Relaxed structures: Cs2TeBr6

In Cs2TeBr6, every Te atom was replaced by W or Pt. Each began in the structure of Cs2TeBr6, and the atoms and the lattice relaxed within its symmetry.

Cs2PtBr6 (Fm-3m), relaxed in LDA (GPAW):
{"group": "Fm-3m", "cell": {"a": 10.305}, "sites": [["Br", "24e", 0, 0, 0.239], ["Cs", "8c", 0.25, 0.25, 0.25], ["Pt", "4a", 0, 0, 0]]}
